Computed properties of In3GaAs2Bi2 (Pmm2)

In3GaAs2Bi2 was built from In3GaAs2Sb2 (Pmm2; itself made from InAs by substitution) by replacing Sb by Bi.

Our DFT code relaxed the cell in r2SCAN, with our DFT code's soft PAW datasets, plane waves to 500 eV, Gaussian smearing of 0.1 eV. A copy was also relaxed with PBEsol (our DFT code).

Computing times, on virtual CPUs of a shared AMD EPYC server
Method | k-points | One run
r2SCAN (our DFT code) | 9×4×6 | 2.1 min on 2 CPUs
PBEsol (our DFT code) | 9×4×6 | 2.4 min on 1 CPU
MS-PBEl (VASP) | 9×4×6 | not given
r2SCAN+D4 (our DFT code) | 9×4×6 | 2 min on 1 CPU
One run is the wall time to compute the 8-atom cell from scratch, at fixed geometry with those k-points, plus any analysis of its bands, orbitals and charges, which differs between methods.

For the thermal conductivity, force constants were fitted to randomly displaced supercells, with k-meshes of their own, for the phonons' Boltzmann equation with three-phonon, four-phonon and isotope scattering. The crystal is perfect, ordered and at its 0 K volume, and conduction and scattering by electrons are left out. With r2SCAN or PBEsol, half of about 90 measured crystals came within a fifth and nine in ten within a factor of 2, not counting the softest and most anharmonic, for which no value is given. Where a gap was too narrow for Born charges, long-range dipole forces are left out, which in tests changed a value by up to about 10%. A random alloy can conduct several times less than an ordered one, and tens of times less if its masses differ widely. A learned potential lacks long-range dipole forces, and is typically 10 to 25% from DFT.

The crystal is orthorhombic (Pmm2). Its primitive cell in POSCAR format:
In3GaAs2Bi2
1.0
4.4444 0 0
0 8.9615 0
0 0 6.362
Ga As In Bi
1 2 3 2
Direct
0 0 0.7308
0.5 0.5 0.4906
0.5 0 0.5242
0 0.5 0.7249
0.5 0.7576 0.2748
0.5 0.2424 0.2748
0 0.7599 0.99
0 0.2401 0.99

At 0 K, r2SCAN finds no imaginary vibration at the zone centre.

Property | r2SCAN | PBEsol
Formation energy (eV/atom) | −0.176 | −0.031
Volume per atom (Å³) | 31.67 | 31.28
Mean lattice thermal conductivity at 300 K (W/(m K)) | 5.1 | 3.4
Bulk modulus (GPa) | n/a | 45

It has no band gap in r2SCAN.